Crystal record: MgPdGa (P-6m2)

The starting structure is a calculated one from the Alexandria database (agm001267697).

Method
We optimised the atoms and lattice with plane-wave PBEsol in our DFT code, keeping the symmetry. For comparison we relaxed it with the hybrid HSE06 (our DFT code).

Computing times, on virtual CPUs of a shared AMD EPYC server
Method | k-points | One run
PBEsol (our DFT code) | 11×11×14 | 26 s on 1 CPU
r2SCAN (our DFT code) | 11×11×14 | 46 s on 1 CPU
HSE12 (our DFT code) | 9×9×11 | 46 s on 4 CPUs
HSE06 (our DFT code) | 9×9×11 | 46 s on 4 CPUs
RPA@r2SCAN (VASP) | n/a | not given
PBEsol+DMFT (w2dynamics) | 22×16×16 | not given
One run is the wall time to compute the 3-atom cell from scratch, at fixed geometry with those k-points, plus any analysis of its bands, orbitals and charges, which differs between methods. The RPA's time for a cell covers about twenty starts of its program, on the primitive cell and several k-meshes, which count as one run. DMFT's k-points and times are for primitive cells, which can have fewer atoms, and one run covers its bands and all the iterations of its loop.

The plasma energy is the unscreened one, from the bands' slopes on the Fermi surface, which was sampled on a fine grid of its own, and not on the k-mesh. It is not the plasmon's energy, which is shifted by transitions between bands. Among metals that have been measured, Drude fits to optical data mostly come within 10% of such values for simple and noble metals. They are up to about 40% lower for transition metals and their compounds, and lower still for strongly correlated ones. The mean over directions is a root mean square. The resistivity is only the part that phonons cause in a perfect, ordered crystal, by the Boltzmann equation with harmonic phonons and no thermal expansion. ABINIT's is scaled to our DFT code's PBEsol plasma energy. In tests, half of 74 compounds measured 1.1 to 2 times r2SCAN's value, or 1.2 to 2.1 times PBEsol's, in part from their defects. A quarter measured more, carbides often several times as much, and a few about a third less than was computed. The mean over directions is the inverse of the mean conductivity, and is near a polycrystal's value. HSE06 tends to make a metal's bands too wide and its moments too large, so a GGA is often nearer to measurement.

Structure
The crystal is hexagonal (P-6m2). Its primitive cell in extended XYZ format, in Å:
3
Lattice="4.3494 0 0 -2.1747 3.7667 0 0 0 2.9592" pbc="T T T"
Mg 0 0 0
Ga 2.175 1.256 1.48
Pd 0 2.511 1.48

Stability
At 0 K, PBEsol finds no imaginary vibration in a supercell of 192 atoms. The RPA's numerical error is about 5 meV per atom in a crystal with a clear gap and 15 in one without, or at times three times that, so it doesn't resolve smaller differences. In RPA@r2SCAN (VASP), at the PBEsol geometry and so with some strain energy, this crystal's formation energy from the elements is −0.571 eV/atom.

Properties
Formation energy (eV/atom): PBEsol gives −0.569, HSE06 gives −0.658
Volume per atom (Å³): PBEsol gives 16.16, HSE06 gives 16.51
Resistivity from phonons at 300 K (mean over directions), in μΩ cm: PBEsol gives 8.3
Drude plasma energy (mean over directions), in eV: PBEsol gives 6.38

It has no band gap in PBEsol, and the states at the Fermi level are mainly Ga p and Pd d. It has none in HSE12 or HSE06 either. Local-orbital optB88-vdW in the program CP2K has no result, as it failed a test of convergence. Dynamical mean-field theory (PBEsol+DMFT in w2dynamics; U = 5.1 eV and J = 0.7 eV on Pd d) describes the paramagnet at 600 K. Such results depend on U and J. The paramagnet is a Fermi liquid. It has a mass enhancement of 1.0 and no large unscreened d moment.